Orthorhombic CsBaVF7 from first principles

The starting structure is that of RbCaZrF7 (Cmcm), with Zr replaced by V, Ca replaced by Ba, and Rb replaced by Cs.

Method
VASP relaxed the atoms and the lattice in PBE+U, with PBE PAW potentials (F, V_pv, Cs_sv, Ba_sv_GW), a 520 eV cutoff, Gaussian smearing of 0.05 eV, U = 3.25 eV on V d and 4×4×3 k-points along the computed cell's own vectors. r2SCAN was run once at that geometry, with no U, from the same starting spins. The spins are collinear and spin–orbit coupling is left out, so no moment has an orbital part. An atom's moment is the part within a sphere round it, so the atoms' moments needn't add up to the cell's. In a test, such moments on V to Ni lay typically 0.2 to 0.4 μB from measured ordered moments. In a test, a search of spin orders like the one below ended with antiparallel spins for three in four known antiferromagnets, and with parallel ones for seven in eight ferromagnets.

Computing times, on virtual CPUs of a shared Intel Xeon server
Method | k-points | Work | Runs | Total CPU time
PBE+U (VASP) | 4×4×3 | 1 cell of 20 atoms, relaxed | 5 | 2.9 h
r2SCAN (VASP) | 4×4×3 | 1 cell of 20 atoms, fixed geometry | 1 | 1.7 h
A total includes any relaxation, mostly from another method's geometry, and further runs for band edges, spin states, other properties or references, whose cells and meshes can differ.

The PBE+U formation energy is against the pure elements, each relaxed by the same method but with no U on V. It includes the fitted corrections of Wang et al. (2021) that the Materials Project uses: −0.462 eV for each F and −1.700 eV for each V. In a test on known compounds, such values lay typically 0.05 eV per atom from measured enthalpies, and over 0.18 in one case of ten. It doesn't show whether the crystal is stable against other compounds.

Structure
The crystal is orthorhombic, Cmcm (No. 63), with a = 7.430 Å, b = 11.659 Å, c = 9.015 Å. These and the sites are of the conventional cell, and the computed one has 20 atoms.

Element | Site | Position | Spin moment in PBE+U (μB) | Spin moment in r2SCAN (μB)
F | 4c | 0, 0.5383, 1/4 | −0.02 | −0.03
F | 8f | 0, 0.7057, 0.0389 | 0.01 | 0.01
F | 8g | 0.3459, 0.3394, 1/4 | −0.01 | −0.02
F | 8g | 0.2354, 0.1476, 1/4 | 0.00 | 0.00
V | 4c | 0, 0.7004, 1/4 | 1.01 | 1.00
Cs | 4a | 0, 0, 0 | 0.00 | 0.00
Ba | 4c | 0, 0.3148, 1/4 | 0.00 | 0.00

Results
Net spin moment of the 20-atom cell: PBE+U gives 2.00 μB, r2SCAN gives 2.01 μB
Formation energy: PBE+U gives −3.410 eV/atom
Volume: PBE+U gives 19.52 Å³ per atom

In PBE+U the state given has parallel spins, and a gap at the computed k-points. Its spins started with sizes of 3 μB on V. The crystal was first relaxed from a start with parallel spins, and one other pattern of signs was then tried at that geometry. The first state is the one given. The other had antiparallel spins that cancel, and lay within 1 meV per atom of V of it, above or below. So small a difference leaves the true order open. The relaxation kept the symmetry of the atoms and their starting spins. Any distortions of under 0.02 Å were then averaged out.